Relaxed structures: MnNi3

In MnNi3, every Ni atom was replaced by Co or Ru. Each began in the structure of MnNi3, and the atoms and the lattice relaxed within its symmetry.

MnCo3 (P4/mmm), spin-polarized, relaxed in PBE (VASP):
{"group": "P4/mmm", "cell": {"a": 2.463, "c": 6.969}, "sites": [["Co", "1c", 0.5, 0.5, 0], ["Co", "2g", 0, 0, 0.2474], ["Mn", "1d", 0.5, 0.5, 0.5]]}

MnRu3 (P4/mmm), spin-polarized, relaxed in PBE (VASP):
{"group": "P4/mmm", "cell": {"a": 2.685, "c": 7.458}, "sites": [["Mn", "1d", 0.5, 0.5, 0.5], ["Ru", "1c", 0.5, 0.5, 0], ["Ru", "2g", 0, 0, 0.2553]]}

MnRu3 (P4/mmm), held on the lattice of MnNi3, spin-polarized, relaxed in PBE (VASP):
{"group": "P4/mmm", "cell": {"a": 2.513, "c": 7.085}, "sites": [["Mn", "1d", 0.5, 0.5, 0.5], ["Ru", "1c", 0.5, 0.5, 0], ["Ru", "2g", 0, 0, 0.2626]]}
